Relaxed structures: C8H7ClO2Ru

Hydrostatic pressure was applied to C8H7ClO2Ru. The atoms and the lattice relaxed at each pressure.

C8H7ClO2Ru (P-1), at 2 GPa, relaxed in HSE06+D3 (VASP):
{"group": "P-1", "cell": {"a": 6.386, "b": 7.318, "c": 9.095, "alpha": 90.86, "beta": 94.19, "gamma": 111.2}, "sites": [["C", "2i", 0.1301, 0.1317, 0.3279], ["C", "2i", 0.1568, 0.3333, 0.3239], ["C", "2i", 0.1646, 0.0691, 0.1866], ["C", "2i", 0.2044, 0.3943, 0.1777], ["C", "2i", 0.2104, 0.2329, 0.0937], ["C", "2i", 0.2424, 0.5903, 0.1193], ["C", "2i", 0.3678, 0.8424, 0.8143], ["C", "2i", 0.3981, 0.7589, 0.5381], ["Cl", "2i", 0.2486, 0.3849, 0.7131], ["H", "2i", 0.0929, 0.6261, 0.132], ["H", "2i", 0.0929, 0.0409, 0.4215], ["H", "2i", 0.1366, 0.4197, 0.4145], ["H", "2i", 0.1515, 0.923, 0.1546], ["H", "2i", 0.2423, 0.2355, 0.9788], ["H", "2i", 0.2721, 0.5882, 0.0034], ["H", "2i", 0.3863, 0.703, 0.1789], ["O", "2i", 0.3056, 0.9458, 0.8796], ["O", "2i", 0.3234, 0.7998, 0.4306], ["Ru", "2i", 0.4771, 0.2878, 0.2817]]}

C8H7ClO2Ru (P-1), at 2 GPa, relaxed in rVV10 (our DFT code):
{"group": "P-1", "cell": {"a": 6.317, "b": 7.282, "c": 9.078, "alpha": 91.4, "beta": 94.05, "gamma": 111.19}, "sites": [["C", "2i", 0.1207, 0.1336, 0.3268], ["C", "2i", 0.1479, 0.3375, 0.3236], ["C", "2i", 0.1585, 0.0701, 0.1841], ["C", "2i", 0.1991, 0.3994, 0.1766], ["C", "2i", 0.2071, 0.2359, 0.0916], ["C", "2i", 0.2392, 0.597, 0.1184], ["C", "2i", 0.3636, 0.8433, 0.8151], ["C", "2i", 0.3943, 0.7605, 0.5337], ["Cl", "2i", 0.2438, 0.3701, 0.7085], ["H", "2i", 0.0795, 0.041, 0.4198], ["H", "2i", 0.087, 0.6337, 0.1306], ["H", "2i", 0.1271, 0.4252, 0.4154], ["H", "2i", 0.1451, 0.9224, 0.1511], ["H", "2i", 0.2429, 0.239, 0.9763], ["H", "2i", 0.2712, 0.5944, 0.0016], ["H", "2i", 0.3852, 0.7114, 0.1795], ["O", "2i", 0.3081, 0.9517, 0.8844], ["O", "2i", 0.3201, 0.8061, 0.4262], ["Ru", "2i", 0.4815, 0.2909, 0.2847]]}

C8H7ClO2Ru (P-1), at 2 GPa, relaxed in r2SCAN+D3(BJ) (our DFT code):
{"group": "P-1", "cell": {"a": 6.294, "b": 7.264, "c": 9.035, "alpha": 91.43, "beta": 94.51, "gamma": 111.02}, "sites": [["C", "2i", 0.1259, 0.1359, 0.3272], ["C", "2i", 0.1515, 0.3388, 0.3229], ["C", "2i", 0.1623, 0.0709, 0.1851], ["C", "2i", 0.2006, 0.3983, 0.1756], ["C", "2i", 0.2082, 0.2345, 0.0915], ["C", "2i", 0.2398, 0.5945, 0.1165], ["C", "2i", 0.3647, 0.8415, 0.8137], ["C", "2i", 0.396, 0.7601, 0.5345], ["Cl", "2i", 0.2456, 0.3754, 0.7092], ["H", "2i", 0.088, 0.0458, 0.4212], ["H", "2i", 0.0891, 0.6322, 0.1289], ["H", "2i", 0.1308, 0.4274, 0.4138], ["H", "2i", 0.1501, 0.9237, 0.1532], ["H", "2i", 0.2429, 0.2363, 0.9764], ["H", "2i", 0.2686, 0.5896, 0.9997], ["H", "2i", 0.3867, 0.7081, 0.1768], ["O", "2i", 0.3072, 0.9477, 0.8822], ["O", "2i", 0.3232, 0.8054, 0.4268], ["Ru", "2i", 0.4809, 0.2911, 0.2846]]}

C8H7ClO2Ru (P-1), at 2 GPa, relaxed in r2SCAN+rVV10 (our DFT code):
{"group": "P-1", "cell": {"a": 6.255, "b": 7.252, "c": 9.005, "alpha": 91.51, "beta": 94.6, "gamma": 110.73}, "sites": [["C", "2i", 0.1252, 0.1386, 0.3279], ["C", "2i", 0.15, 0.3415, 0.3226], ["C", "2i", 0.1627, 0.0722, 0.1857], ["C", "2i", 0.1997, 0.3998, 0.1747], ["C", "2i", 0.2086, 0.2352, 0.0911], ["C", "2i", 0.2395, 0.5956, 0.1143], ["C", "2i", 0.3636, 0.841, 0.8129], ["C", "2i", 0.3962, 0.7602, 0.5323], ["Cl", "2i", 0.2446, 0.3735, 0.7073], ["H", "2i", 0.0877, 0.0495, 0.4227], ["H", "2i", 0.0886, 0.635, 0.1268], ["H", "2i", 0.1278, 0.4307, 0.4132], ["H", "2i", 0.1518, 0.9247, 0.1544], ["H", "2i", 0.2442, 0.2362, 0.9757], ["H", "2i", 0.2672, 0.5887, 0.9969], ["H", "2i", 0.3884, 0.7091, 0.1741], ["O", "2i", 0.3076, 0.9484, 0.8823], ["O", "2i", 0.3251, 0.8081, 0.4244], ["Ru", "2i", 0.4816, 0.2928, 0.2858]]}

C8H7ClO2Ru (P-1), at 4 GPa, relaxed in HSE06+D3 (VASP):
{"group": "P-1", "cell": {"a": 6.173, "b": 7.165, "c": 8.896, "alpha": 91.33, "beta": 93.91, "gamma": 110.71}, "sites": [["C", "2i", 0.1195, 0.1366, 0.3285], ["C", "2i", 0.1441, 0.3413, 0.324], ["C", "2i", 0.1604, 0.0722, 0.1851], ["C", "2i", 0.1984, 0.4027, 0.1754], ["C", "2i", 0.2091, 0.2382, 0.0905], ["C", "2i", 0.2396, 0.6007, 0.1142], ["C", "2i", 0.3661, 0.8425, 0.8125], ["C", "2i", 0.398, 0.7586, 0.5318], ["Cl", "2i", 0.2455, 0.3725, 0.7073], ["H", "2i", 0.0791, 0.0447, 0.4235], ["H", "2i", 0.0848, 0.6383, 0.1243], ["H", "2i", 0.1189, 0.4295, 0.4155], ["H", "2i", 0.15, 0.9238, 0.1532], ["H", "2i", 0.2468, 0.241, 0.9739], ["H", "2i", 0.2738, 0.5954, 0.9965], ["H", "2i", 0.3862, 0.7155, 0.1756], ["O", "2i", 0.3103, 0.9538, 0.8804], ["O", "2i", 0.3223, 0.8071, 0.4247], ["Ru", "2i", 0.4771, 0.2948, 0.2854]]}

C8H7ClO2Ru (P-1), at 4 GPa, relaxed in r2SCAN+D3(BJ) (our DFT code):
{"group": "P-1", "cell": {"a": 6.102, "b": 7.129, "c": 8.846, "alpha": 91.88, "beta": 94.07, "gamma": 110.61}, "sites": [["C", "2i", 0.1157, 0.1402, 0.3283], ["C", "2i", 0.139, 0.3457, 0.3236], ["C", "2i", 0.1586, 0.0739, 0.184], ["C", "2i", 0.1944, 0.4057, 0.1742], ["C", "2i", 0.2073, 0.2396, 0.089], ["C", "2i", 0.2364, 0.6037, 0.1125], ["C", "2i", 0.3636, 0.8414, 0.8121], ["C", "2i", 0.396, 0.7598, 0.5287], ["Cl", "2i", 0.2437, 0.3635, 0.7039], ["H", "2i", 0.075, 0.0487, 0.4234], ["H", "2i", 0.0802, 0.6422, 0.122], ["H", "2i", 0.1126, 0.4353, 0.4155], ["H", "2i", 0.1498, 0.9249, 0.1519], ["H", "2i", 0.2477, 0.242, 0.9723], ["H", "2i", 0.2706, 0.5961, 0.9942], ["H", "2i", 0.3851, 0.7196, 0.1746], ["O", "2i", 0.3124, 0.955, 0.883], ["O", "2i", 0.3215, 0.8126, 0.4222], ["Ru", "2i", 0.4803, 0.2976, 0.2883]]}

C8H7ClO2Ru (P-1), at 4 GPa, relaxed in r2SCAN+rVV10 (our DFT code):
{"group": "P-1", "cell": {"a": 6.07, "b": 7.122, "c": 8.82, "alpha": 92.01, "beta": 94.17, "gamma": 110.26}, "sites": [["C", "2i", 0.1159, 0.1443, 0.3301], ["C", "2i", 0.1386, 0.3496, 0.3236], ["C", "2i", 0.1587, 0.0752, 0.186], ["C", "2i", 0.1945, 0.4071, 0.1733], ["C", "2i", 0.2071, 0.2393, 0.0892], ["C", "2i", 0.2378, 0.6041, 0.1097], ["C", "2i", 0.3624, 0.8409, 0.8112], ["C", "2i", 0.3962, 0.7597, 0.5264], ["Cl", "2i", 0.2422, 0.3629, 0.7032], ["H", "2i", 0.0762, 0.0555, 0.4269], ["H", "2i", 0.0822, 0.6454, 0.1193], ["H", "2i", 0.1111, 0.4408, 0.4148], ["H", "2i", 0.1505, 0.9255, 0.1552], ["H", "2i", 0.2478, 0.2397, 0.9722], ["H", "2i", 0.27, 0.5932, 0.9907], ["H", "2i", 0.3889, 0.7197, 0.1708], ["O", "2i", 0.3121, 0.9548, 0.8833], ["O", "2i", 0.3239, 0.815, 0.4196], ["Ru", "2i", 0.4811, 0.2993, 0.2898]]}
